Al2InB3Sb6 (Cm)

Al2InB3Sb6 was built from InGaSb2 (R3m) by replacing 66.7% of the In by Al in an ordered pattern, then replacing Ga by B.

Our DFT code relaxed the cell in r2SCAN, with our DFT code's soft PAW datasets, plane waves to 500 eV, Gaussian smearing of 0.1 eV. A copy was also relaxed with PBEsol (our DFT code) and the machine-learned potential MACE-MPA-0.

Computing times, on virtual CPUs of a shared Intel Xeon (Granite Rapids) server
Method | k-points | One run
r2SCAN (our DFT code) | 6×6×5 | 2.6 min on 4 CPUs
r2SCAN (VASP) | 6×6×5 | not given
PBEsol (our DFT code) | 6×6×5 | 4.8 min on 1 CPU
HSE06 (our DFT code) | 3×3×3 | 4.1 min on 4 CPUs
MACE-MPA-0 | n/a | under 1 s on 1 CPU
One run is the wall time to compute the 12-atom cell from scratch, at fixed geometry with those k-points, plus any analysis of its bands, orbitals and charges, which differs between methods.

The density of states is a broadened average over interpolated bands, and can be 20% or more from the value at the Fermi level itself.

{"space_group": "Cm (No. 8)", "abc_angstrom": [7.043, 12.201, 7.244], "angles": [90, 108.9, 90], "sites": [["B", "2a", 0.6668, 0, 0.0045], ["B", "4b", 0.1687, 0.1683, 0.0047], ["Al", "4b", 0.1674, 0.3343, 0.5032], ["In", "2a", 0.1709, 0, 0.5091], ["Sb", "4b", 0.2852, 0.1742, 0.3381], ["Sb", "2a", 0.768, 0, 0.3371], ["Sb", "4b", 0.2994, 0.3339, 0.8978], ["Sb", "2a", 0.3029, 0, 0.9118]]}

Property | Method and value
Formation energy (eV/atom) | r2SCAN gives 0.280, PBEsol gives 0.368, MACE-MPA-0 gives 0.313
Volume per atom (Å³) | r2SCAN gives 24.54, PBEsol gives 24.05, MACE-MPA-0 gives 24.68
Bulk modulus (GPa) | MACE-MPA-0 gives 55
Density of states within 0.4 eV of E_F (states/eV per atom) | r2SCAN gives 0.07, PBEsol gives 0.14

It has no band gap in r2SCAN.

At 0 K, MACE-MPA-0 finds no imaginary vibration in a supercell of 48 atoms. In r2SCAN it is unstable against its elements.